NaV2F7 (Cmmm)

The starting structure is that of KTi2F7 (Cmmm), with Ti replaced by V, and K replaced by Na.

Method
VASP relaxed the atoms and the lattice in PBE+U, with PBE PAW potentials (F, Na_pv, V_pv), a 520 eV cutoff, Gaussian smearing of 0.05 eV, U = 3.25 eV on V d and 4×4×3 k-points along the computed cell's own vectors. r2SCAN was run once at that geometry, with no U, from the same starting spins. The spins are collinear and spin–orbit coupling is left out, so no moment has an orbital part. An atom's moment is the part within a sphere round it, so the atoms' moments needn't add up to the cell's. In a test, such moments on V to Ni lay typically 0.2 to 0.4 μB from measured ordered moments. In a test, a search of spin orders like the one below ended with antiparallel spins for three in four known antiferromagnets, and with parallel ones for seven in eight ferromagnets.

Computing times, on virtual CPUs of a shared Intel Xeon server
Method | k-points | Work | Runs | Total CPU time
PBE+U (VASP) | 4×4×3 | 1 cell of 20 atoms, relaxed | 9 | 2.4 h
r2SCAN (VASP) | 4×4×3 | 1 cell of 20 atoms, fixed geometry | 1 | 44 min
A total includes any relaxation, mostly from another method's geometry, and further runs for band edges, spin states, other properties or references, whose cells and meshes can differ.

A machine-learned potential finds that the relaxed structure, once disturbed, distorts and gains about 23 meV per atom or more. The PBE+U formation energy is against the pure elements, each relaxed by the same method but with no U on V. It includes the fitted corrections of Wang et al. (2021) that the Materials Project uses: −0.462 eV for each F and −1.700 eV for each V. In a test on known compounds, such values lay typically 0.05 eV per atom from measured enthalpies, and over 0.18 in one case of ten. It doesn't show whether the crystal is stable against other compounds.

Structure
The crystal is orthorhombic (Cmmm). Its 20-atom cell in JSON:
{"lattice_angstrom": [[3.1998, -5.097, 0.0], [3.1998, 5.097, 0.0], [0.0, 0.0, 7.9513]], "species": ["F", "F", "F", "F", "F", "F", "F", "F", "F", "F", "F", "F", "F", "F", "Na", "Na", "V", "V", "V", "V"], "fractional": [[0.9542, 0.6705, 0.25], [0.7028, 0.2972, 0.0], [0.6705, 0.9542, 0.25], [0.5, 0.5, 0.25], [0.3295, 0.0458, 0.25], [0.2972, 0.7028, 0.0], [0.0458, 0.3295, 0.25], [0.9542, 0.6705, 0.75], [0.7028, 0.2972, 0.5], [0.6705, 0.9542, 0.75], [0.5, 0.5, 0.75], [0.3295, 0.0458, 0.75], [0.2972, 0.7028, 0.5], [0.0458, 0.3295, 0.75], [0.0, 0.0, 0.0], [0.0, 0.0, 0.5], [0.6949, 0.3051, 0.25], [0.3051, 0.6949, 0.25], [0.6949, 0.3051, 0.75], [0.3051, 0.6949, 0.75]]}

Spin moments in μB, in the same order of atoms:
PBE+U: 0.00 0.00 0.00 0.00 0.00 0.00 0.00 0.00 0.00 0.00 0.00 0.00 0.00 0.00 0.00 0.00 1.90 −1.90 −1.90 1.90
r2SCAN: 0.00 0.00 0.00 0.00 0.00 0.00 0.00 0.00 0.00 0.00 0.00 0.00 0.00 0.00 0.00 0.00 1.86 −1.86 −1.86 1.86

Results
Property | Method and value
Net spin moment of the 20-atom cell | PBE+U gives 0.00 μB, r2SCAN gives 0.00 μB
Formation energy | PBE+U gives −3.145 eV/atom
Volume | PBE+U gives 12.97 Å³ per atom

In PBE+U the state given has antiparallel spins that cancel, and a gap at the computed k-points. Its spins started with sizes of 3 μB on V. The cell was doubled to hold this order. The crystal was first relaxed from a start with parallel spins, and two other patterns of signs were then tried at that geometry. The lower lay 22 meV per atom of V below the first state, so it was relaxed in its turn and is the one given. The first had parallel spins, with a net moment of 8.00 μB for this cell. An order that wasn't tried may lie lower. The relaxation kept the symmetry of the atoms and their starting spins. Any distortions of under 0.02 Å were then averaged out.